Relaxed structures: K2BaMnV2O8

Biaxial strain was applied to K2BaMnV2O8 in the (11-20) plane. Positive strain is tensile. The atoms and the rest of the lattice relaxed, so that the only stress is the imposed one.

K2BaMnV2O8 (P-3m1), spin-polarized, relaxed in r2SCAN (VASP):
{"group": "P-3m1", "cell": {"a": 5.695, "c": 7.358}, "sites": [["Ba", "1a", 0, 0, 0], ["K", "2d", "1/3", "2/3", 0.3444], ["Mn", "1b", 0, 0, 0.5], ["O", "2d", "1/3", "2/3", 0.9964], ["O", "6i", 0.1688, 0.3377, 0.6857], ["V", "2d", "1/3", "2/3", 0.7679]]}

K2BaMnV2O8 (P-3m1), -2% biaxial strain in the (11-20) plane, spin-polarized, relaxed in r2SCAN (VASP):
{"group": "C2/m", "cell": {"a": 9.667, "b": 5.777, "c": 7.21, "beta": 90.0}, "sites": [["Ba", "2a", 0, 0, 0], ["K", "4i", 0.1681, 0.5, 0.6512], ["Mn", "2c", 0, 0, 0.5], ["O", "4i", 0.1681, 0, 0.6835], ["O", "4i", 0.1708, 0.5, 0.9972], ["O", "8j", 0.0828, 0.2552, 0.3121], ["V", "4i", 0.1658, 0.5, 0.2295]]}

K2BaMnV2O8 (P-3m1), -2% biaxial strain in the (11-20) plane, spin-polarized, relaxed in PBEsol (Quantum ESPRESSO):
{"group": "C2/m", "cell": {"a": 9.59, "b": 5.737, "c": 7.156, "beta": 90.0}, "sites": [["Ba", "2a", 0, 0, 0], ["K", "4i", 0.1681, 0.5, 0.6514], ["Mn", "2c", 0, 0, 0.5], ["O", "4i", 0.1669, 0, 0.6815], ["O", "4i", 0.1717, 0.5, 0.9965], ["O", "8j", 0.0822, 0.2535, 0.313], ["V", "4i", 0.1658, 0.5, 0.23]]}

K2BaMnV2O8 (P-3m1), -1% biaxial strain in the (11-20) plane, spin-polarized, relaxed in r2SCAN (VASP):
{"group": "C2/m", "cell": {"a": 9.766, "b": 5.735, "c": 7.284, "beta": 90.0}, "sites": [["Ba", "2a", 0, 0, 0], ["K", "4i", 0.1673, 0.5, 0.6536], ["Mn", "2c", 0, 0, 0.5], ["O", "4i", 0.1683, 0, 0.6843], ["O", "4i", 0.1689, 0.5, 0.0005], ["O", "8j", 0.0837, 0.2542, 0.3132], ["V", "4i", 0.1664, 0.5, 0.2309]]}

K2BaMnV2O8 (P-3m1), -1% biaxial strain in the (11-20) plane, spin-polarized, relaxed in PBEsol (Quantum ESPRESSO):
{"group": "C2/m", "cell": {"a": 9.688, "b": 5.693, "c": 7.229, "beta": 90.0}, "sites": [["Ba", "2a", 0, 0, 0], ["K", "4i", 0.1674, 0.5, 0.6536], ["Mn", "2c", 0, 0, 0.5], ["O", "4i", 0.1671, 0, 0.6829], ["O", "4i", 0.1693, 0.5, 0.9995], ["O", "8j", 0.083, 0.2524, 0.3141], ["V", "4i", 0.1664, 0.5, 0.2312]]}

K2BaMnV2O8 (P-3m1), +1% biaxial strain in the (11-20) plane, spin-polarized, relaxed in r2SCAN (VASP):
{"group": "C2/m", "cell": {"a": 9.963, "b": 5.656, "c": 7.431, "beta": 90.0}, "sites": [["Ba", "2a", 0, 0, 0], ["K", "4i", 0.166, 0.5, 0.6575], ["Mn", "2c", 0, 0, 0.5], ["O", "4i", 0.1641, 0.5, 0.0065], ["O", "4i", 0.1696, 0, 0.6874], ["O", "8j", 0.085, 0.2523, 0.3155], ["V", "4i", 0.1667, 0.5, 0.2331]]}

K2BaMnV2O8 (P-3m1), +1% biaxial strain in the (11-20) plane, spin-polarized, relaxed in PBEsol (Quantum ESPRESSO):
{"group": "C2/m", "cell": {"a": 9.884, "b": 5.61, "c": 7.375, "beta": 90.0}, "sites": [["Ba", "2a", 0, 0, 0], ["K", "4i", 0.166, 0.5, 0.6578], ["Mn", "2c", 0, 0, 0.5], ["O", "4i", 0.1638, 0.5, 0.0058], ["O", "4i", 0.1683, 0, 0.6866], ["O", "8j", 0.0844, 0.2504, 0.3168], ["V", "4i", 0.1667, 0.5, 0.2336]]}

K2BaMnV2O8 (P-3m1), +2% biaxial strain in the (11-20) plane, spin-polarized, relaxed in r2SCAN (VASP):
{"group": "C2/m", "cell": {"a": 10.062, "b": 5.619, "c": 7.505, "beta": 90.0}, "sites": [["Ba", "2a", 0, 0, 0], ["K", "4i", 0.1654, 0.5, 0.6599], ["Mn", "2c", 0, 0, 0.5], ["O", "4i", 0.1613, 0.5, 0.0099], ["O", "4i", 0.1704, 0, 0.6892], ["O", "8j", 0.0855, 0.2514, 0.317], ["V", "4i", 0.1666, 0.5, 0.2345]]}

K2BaMnV2O8 (P-3m1), +2% biaxial strain in the (11-20) plane, spin-polarized, relaxed in PBEsol (Quantum ESPRESSO):
{"group": "C2/m", "cell": {"a": 9.982, "b": 5.571, "c": 7.448, "beta": 90.0}, "sites": [["Ba", "2a", 0, 0, 0], ["K", "4i", 0.1653, 0.5, 0.6599], ["Mn", "2c", 0, 0, 0.5], ["O", "4i", 0.1604, 0.5, 0.009], ["O", "4i", 0.1692, 0, 0.689], ["O", "8j", 0.0849, 0.2494, 0.3184], ["V", "4i", 0.1664, 0.5, 0.2348]]}

K2BaMnV2O8 (P-3m1), +2% biaxial strain in the (11-20) plane, other dimensions held, spin-polarized, relaxed in r2SCAN (VASP):
{"group": "C2/m", "cell": {"a": 10.062, "b": 5.695, "c": 7.505, "beta": 90.0}, "sites": [["Ba", "2a", 0, 0, 0], ["K", "4i", 0.166, 0.5, 0.661], ["Mn", "2c", 0, 0, 0.5], ["O", "4i", 0.1631, 0.5, 0.0112], ["O", "4i", 0.1705, 0, 0.6873], ["O", "8j", 0.0854, 0.2531, 0.3168], ["V", "4i", 0.1665, 0.5, 0.2358]]}

K2BaMnV2O8 (P-3m1), +2% biaxial strain in the (11-20) plane, other dimensions held, spin-polarized, relaxed in PBEsol (Quantum ESPRESSO):
{"group": "C2/m", "cell": {"a": 9.982, "b": 5.65, "c": 7.448, "beta": 90.0}, "sites": [["Ba", "2a", 0, 0, 0], ["K", "4i", 0.166, 0.5, 0.6611], ["Mn", "2c", 0, 0, 0.5], ["O", "4i", 0.1626, 0.5, 0.0102], ["O", "4i", 0.1694, 0, 0.6869], ["O", "8j", 0.0847, 0.2512, 0.3178], ["V", "4i", 0.1663, 0.5, 0.2359]]}
